LaLuNb2O8 (Cm)

LaLuNb2O8 was modelled from LaNbO4 (Cmc21) by replacing 50% of the La by Lu in an ordered pattern.

How was it computed?
The geometry is from r2SCAN (our DFT code, 500 eV cutoff) under symmetry constraints. Single-point runs followed with the hybrid HSE06 (our DFT code). Values from PBEsol (our DFT code) follow a separate relaxation.

Computing times, on virtual CPUs of a shared AMD EPYC server
Method | k-points | One run
r2SCAN (our DFT code) | 6×5×6 | 91 s on 1 CPU
PBEsol (our DFT code) | 6×5×6 | 63 s on 1 CPU
r2SCAN+D3(BJ)-ATM (our DFT code) | 6×5×6 | 72 s on 1 CPU
rMS-RPBEl (VASP) | 6×5×6 | not given
HSE06 (our DFT code) | 4×3×4 | 1.8 min on 1 CPU
HSEsol (our DFT code) | 4×3×4 | 1.7 min on 1 CPU
HSE06+BSE (VASP) | 6×4×6 | not given
One run is the wall time to compute the 12-atom cell from scratch, at fixed geometry with those k-points, plus any analysis of its bands, orbitals and charges, which differs between methods. The time of a method with +BSE in its name includes its semilocal bands and screening, but not the run whose gap it borrows.

What does the calculation predict?
Property | Method and value
Band gap (eV) | r2SCAN gives 3.30, HSE06 gives 4.33, PBEsol gives 2.87
Formation energy (eV/atom) | r2SCAN gives −3.336, PBEsol gives −3.124
Volume per atom (Å³) | r2SCAN gives 13.36, PBEsol gives 13.18
Mean static permittivity | r2SCAN gives 52.8, PBEsol gives 54.6

In r2SCAN the gap is indirect; the valence edge is mainly O p; the conduction edge is mainly Nb d.

What is known of its stability?
At 0 K, r2SCAN finds no imaginary vibration at the zone centre, though PBEsol finds almost no stiffness against one strain. Its r2SCAN energy of mixing from LaNbO4 and LuNbO4 in the Cmc21 structure is +11 meV/atom.

Where are the atoms?
The crystal is monoclinic (Cm). Its primitive cell in POSCAR format:
LaLuNb2O8
1.0
3.8905 0 0
0 -0.0907 5.521
1.9452 -7.4635 0.1175
O Nb Lu La
8 2 1 1
Direct
0.0961 0.1136 0.8077
0.9074 0.5995 0.1853
0.2958 0.7646 0.4085
0.6983 0.2856 0.6034
0.3284 0.295 0.3432
0.6584 0.7762 0.6832
0.4686 0.9087 0.0628
0.521 0.3902 0.958
0.4181 0.5577 0.1639
0.5884 0.0497 0.8232
0.1938 0.4832 0.6123
0.8257 0.0066 0.3485